Orthorhombic Sc2CrPdSi3 from first principles

The starting structure is that of Sc3PtSi3 (Pnma), with the Sc on one of its sites replaced by Cr, and Pt replaced by Pd.

VASP relaxed the atoms and the lattice in PBE, with PBE PAW potentials (Si, Sc_sv, Cr_pv, Pd), a 520 eV cutoff, Gaussian smearing of 0.1 eV and 3×7×3 k-points along the computed cell's own vectors. The spins are collinear and spin–orbit coupling is left out, so no moment has an orbital part. An atom's moment is the part within a sphere round it, so the atoms' moments needn't add up to the cell's. In a test, such moments on V to Ni lay typically 0.2 to 0.4 μB from measured ordered moments. In a test, a search of spin orders like the one below ended with antiparallel spins for three in four known antiferromagnets, and with parallel ones for seven in eight ferromagnets.

Computing times, on virtual CPUs of a shared server
Method | k-points | Work | Runs | Total CPU time
PBE (VASP) | 3×7×3 | 1 cell of 28 atoms, relaxed | 8 | 8.4 h
A total includes any relaxation, mostly from another method's geometry, and further runs for band edges, spin states, other properties or references, whose cells and meshes can differ.

The PBE formation energy is against the pure elements, each relaxed by the same method, and has no fitted corrections. In a test on known compounds, such values lay typically 0.05 eV per atom from measured enthalpies, and over 0.18 in one case of ten. It doesn't show whether the crystal is stable against other compounds.

Property | Method and value
Net spin moment of the 28-atom cell | PBE gives 0.00 μB
Formation energy | PBE gives −0.621 eV/atom
Volume | PBE gives 16.34 Å³ per atom

In PBE the state given has antiparallel spins that cancel, and no gap or one of under 0.1 eV. Its spins started with sizes of 3 μB on Cr. The crystal was first relaxed from a start with parallel spins, and two other patterns of signs were then tried at that geometry. The lower lay 9 meV per atom of Cr below the first state, so it was relaxed in its turn and is the one given. The first had parallel spins, with a net moment of 10.82 μB for this cell. So small a difference leaves the true order open. The relaxation kept the symmetry of the atoms and their starting spins. Any distortions of under 0.02 Å were then averaged out.

The crystal is orthorhombic (Pnma). Its 28-atom cell in fractional coordinates:
a, b, c = 11.242, 3.852, 10.566 Å; α, β, γ = 90°, 90°, 90°
Si 0.8188 0.75 0.0303
Si 0.3188 0.75 0.4697
Si 0.1812 0.25 0.9697
Si 0.6812 0.25 0.5303
Si 0.8469 0.75 0.2489
Si 0.3469 0.75 0.2511
Si 0.1531 0.25 0.7511
Si 0.6531 0.25 0.7489
Si 0.556 0.75 0.1884
Si 0.056 0.75 0.3116
Si 0.444 0.25 0.8116
Si 0.944 0.25 0.6884
Sc 0.0185 0.75 0.8752
Sc 0.5185 0.75 0.6248
Sc 0.9815 0.25 0.1248
Sc 0.4815 0.25 0.3752
Sc 0.5946 0.75 0.9262
Sc 0.0946 0.75 0.5738
Sc 0.4054 0.25 0.0738
Sc 0.9054 0.25 0.4262
Cr 0.7965 0.75 0.6605
Cr 0.2965 0.75 0.8395
Cr 0.2035 0.25 0.3395
Cr 0.7035 0.25 0.1605
Pd 0.6838 0.75 0.39
Pd 0.1838 0.75 0.11
Pd 0.3162 0.25 0.61
Pd 0.8162 0.25 0.89

Spin moments in μB, in the same order of atoms:
PBE: −0.04 0.04 0.04 −0.04 −0.02 0.02 0.02 −0.02 −0.04 0.04 0.04 −0.04 0.02 −0.02 −0.02 0.02 0.00 0.00 0.00 0.00 2.82 −2.82 −2.82 2.82 0.01 −0.01 −0.01 0.01